Relaxed structures: NbSnPtS6

Hydrostatic pressure was applied to NbSnPtS6. The atoms and the lattice relaxed at each pressure.

NbSnPtS6 (P3m1), relaxed in LDA (GPAW):
{"group": "P3m1", "cell": {"a": 3.49, "c": 16.206}, "sites": [["Nb", "1a", 0, 0, 0.6756], ["Pt", "1a", 0, 0, 0.9945], ["S", "1b", "1/3", "2/3", 0.0701], ["S", "1b", "1/3", "2/3", 0.4233], ["S", "1b", "1/3", "2/3", 0.7654], ["S", "1c", "2/3", "1/3", 0.2361], ["S", "1c", "2/3", "1/3", 0.5861], ["S", "1c", "2/3", "1/3", 0.9192], ["Sn", "1a", 0, 0, 0.3298]]}

NbSnPtS6 (P3m1), at 1 GPa, relaxed in r2SCAN+rVV10 (VASP):
{"group": "P3m1", "cell": {"a": 3.523, "c": 16.741}, "sites": [["Nb", "1a", 0, 0, 0.6743], ["Pt", "1a", 0, 0, 0.9961], ["S", "1b", "1/3", "2/3", 0.0702], ["S", "1b", "1/3", "2/3", 0.4197], ["S", "1b", "1/3", "2/3", 0.7615], ["S", "1c", "2/3", "1/3", 0.2393], ["S", "1c", "2/3", "1/3", 0.5871], ["S", "1c", "2/3", "1/3", 0.9221], ["Sn", "1a", 0, 0, 0.3296]]}

NbSnPtS6 (P3m1), at 1 GPa, relaxed in rev-vdW-DF2 (VASP):
{"group": "P3m1", "cell": {"a": 3.53, "c": 16.482}, "sites": [["Nb", "1a", 0, 0, 0.6748], ["Pt", "1a", 0, 0, 0.9959], ["S", "1b", "1/3", "2/3", 0.0717], ["S", "1b", "1/3", "2/3", 0.4222], ["S", "1b", "1/3", "2/3", 0.764], ["S", "1c", "2/3", "1/3", 0.2361], ["S", "1c", "2/3", "1/3", 0.5858], ["S", "1c", "2/3", "1/3", 0.9203], ["Sn", "1a", 0, 0, 0.3293]]}

NbSnPtS6 (P3m1), at 1 GPa, relaxed in LDA (GPAW):
{"group": "P3m1", "cell": {"a": 3.482, "c": 15.895}, "sites": [["Nb", "1a", 0, 0, 0.6755], ["Pt", "1a", 0, 0, 0.9956], ["S", "1b", "1/3", "2/3", 0.0726], ["S", "1b", "1/3", "2/3", 0.4241], ["S", "1b", "1/3", "2/3", 0.7671], ["S", "1c", "2/3", "1/3", 0.2333], ["S", "1c", "2/3", "1/3", 0.5842], ["S", "1c", "2/3", "1/3", 0.9187], ["Sn", "1a", 0, 0, 0.3289]]}

NbSnPtS6 (P3m1), at 2 GPa, relaxed in r2SCAN+rVV10 (VASP):
{"group": "P3m1", "cell": {"a": 3.514, "c": 16.46}, "sites": [["Nb", "1a", 0, 0, 0.6744], ["Pt", "1a", 0, 0, 0.9964], ["S", "1b", "1/3", "2/3", 0.0718], ["S", "1b", "1/3", "2/3", 0.4208], ["S", "1b", "1/3", "2/3", 0.7631], ["S", "1c", "2/3", "1/3", 0.2375], ["S", "1c", "2/3", "1/3", 0.5857], ["S", "1c", "2/3", "1/3", 0.9212], ["Sn", "1a", 0, 0, 0.3292]]}

NbSnPtS6 (P3m1), at 2 GPa, relaxed in rev-vdW-DF2 (VASP):
{"group": "P3m1", "cell": {"a": 3.521, "c": 16.214}, "sites": [["Nb", "1a", 0, 0, 0.6748], ["Pt", "1a", 0, 0, 0.9964], ["S", "1b", "1/3", "2/3", 0.0734], ["S", "1b", "1/3", "2/3", 0.4232], ["S", "1b", "1/3", "2/3", 0.7655], ["S", "1c", "2/3", "1/3", 0.234], ["S", "1c", "2/3", "1/3", 0.5844], ["S", "1c", "2/3", "1/3", 0.9195], ["Sn", "1a", 0, 0, 0.3287]]}

NbSnPtS6 (P3m1), at 2 GPa, relaxed in LDA (GPAW):
{"group": "P3m1", "cell": {"a": 3.475, "c": 15.67}, "sites": [["Nb", "1a", 0, 0, 0.6755], ["Pt", "1a", 0, 0, 0.9962], ["S", "1b", "1/3", "2/3", 0.0743], ["S", "1b", "1/3", "2/3", 0.4248], ["S", "1b", "1/3", "2/3", 0.7686], ["S", "1c", "2/3", "1/3", 0.2313], ["S", "1c", "2/3", "1/3", 0.583], ["S", "1c", "2/3", "1/3", 0.9181], ["Sn", "1a", 0, 0, 0.3282]]}

NbSnPtS6 (P3m1), at 4 GPa, relaxed in r2SCAN+rVV10 (VASP):
{"group": "P3m1", "cell": {"a": 3.498, "c": 16.045}, "sites": [["Nb", "1a", 0, 0, 0.6745], ["Pt", "1a", 0, 0, 0.9968], ["S", "1b", "1/3", "2/3", 0.0741], ["S", "1b", "1/3", "2/3", 0.4225], ["S", "1b", "1/3", "2/3", 0.7656], ["S", "1c", "2/3", "1/3", 0.2346], ["S", "1c", "2/3", "1/3", 0.5836], ["S", "1c", "2/3", "1/3", 0.9196], ["Sn", "1a", 0, 0, 0.3287]]}

NbSnPtS6 (P3m1), at 4 GPa, relaxed in rev-vdW-DF2 (VASP):
{"group": "P3m1", "cell": {"a": 3.504, "c": 15.821}, "sites": [["Nb", "1a", 0, 0, 0.6748], ["Pt", "1a", 0, 0, 0.997], ["S", "1b", "1/3", "2/3", 0.076], ["S", "1b", "1/3", "2/3", 0.4248], ["S", "1b", "1/3", "2/3", 0.7679], ["S", "1c", "2/3", "1/3", 0.2312], ["S", "1c", "2/3", "1/3", 0.5821], ["S", "1c", "2/3", "1/3", 0.9181], ["Sn", "1a", 0, 0, 0.3281]]}

NbSnPtS6 (P3m1), at 4 GPa, relaxed in LDA (GPAW):
{"group": "P3m1", "cell": {"a": 3.461, "c": 15.308}, "sites": [["Nb", "1a", 0, 0, 0.6754], ["Pt", "1a", 0, 0, 0.9971], ["S", "1b", "1/3", "2/3", 0.0771], ["S", "1b", "1/3", "2/3", 0.4261], ["S", "1b", "1/3", "2/3", 0.7708], ["S", "1c", "2/3", "1/3", 0.2283], ["S", "1c", "2/3", "1/3", 0.5808], ["S", "1c", "2/3", "1/3", 0.917], ["Sn", "1a", 0, 0, 0.3275]]}
